Relaxed structures: Ru4Co2PdNi

In Ru4Co2PdNi, every Pd atom was replaced by Mn or Pt. Each began in the structure of Ru4Co2PdNi, and the atoms and the lattice relaxed within its symmetry.

Ru4Co2PdNi (Amm2), spin-polarized, relaxed in r2SCAN:
{"group": "Amm2", "cell": {"a": 4.229, "b": 5.307, "c": 9.1}, "sites": [["Co", "2a", 0, 0, 0.953], ["Co", "2b", 0.5, 0, 0.7925], ["Ni", "2b", 0.5, 0, 0.2949], ["Pd", "2a", 0, 0, 0.4543], ["Ru", "4d", 0, 0.2484, 0.2059], ["Ru", "4e", 0.5, 0.2384, 0.0467]]}

Ru4Co2PdNi (Amm2), spin-polarized, relaxed in HSE06 (doubtful):
{"group": "Amm2", "cell": {"a": 4.347, "b": 5.346, "c": 9.174}, "sites": [["Co", "2a", 0, 0, 0.9618], ["Co", "2b", 0.5, 0, 0.7874], ["Ni", "2b", 0.5, 0, 0.2947], ["Pd", "2a", 0, 0, 0.4517], ["Ru", "4d", 0, 0.2465, 0.7054], ["Ru", "4e", 0.5, 0.244, 0.0467]]}

Ru4Co2MnNi (Amm2), spin-polarized, relaxed in PBEsol:
{"group": "Amm2", "cell": {"a": 4.08, "b": 5.233, "c": 8.822}, "sites": [["Co", "2a", 0, 0, 0.9554], ["Co", "2b", 0.5, 0, 0.7951], ["Mn", "2a", 0, 0, 0.4546], ["Ni", "2b", 0.5, 0, 0.2926], ["Ru", "4d", 0, 0.2493, 0.7137], ["Ru", "4e", 0.5, 0.2498, 0.0375]]}

Ru4Co2PtNi (Amm2), spin-polarized, relaxed in PBEsol:
{"group": "Amm2", "cell": {"a": 4.184, "b": 5.28, "c": 9.054}, "sites": [["Co", "2a", 0, 0, 0.9528], ["Co", "2b", 0.5, 0, 0.7938], ["Ni", "2b", 0.5, 0, 0.2928], ["Pt", "2a", 0, 0, 0.4544], ["Ru", "4d", 0, 0.2499, 0.2088], ["Ru", "4e", 0.5, 0.2374, 0.0443]]}
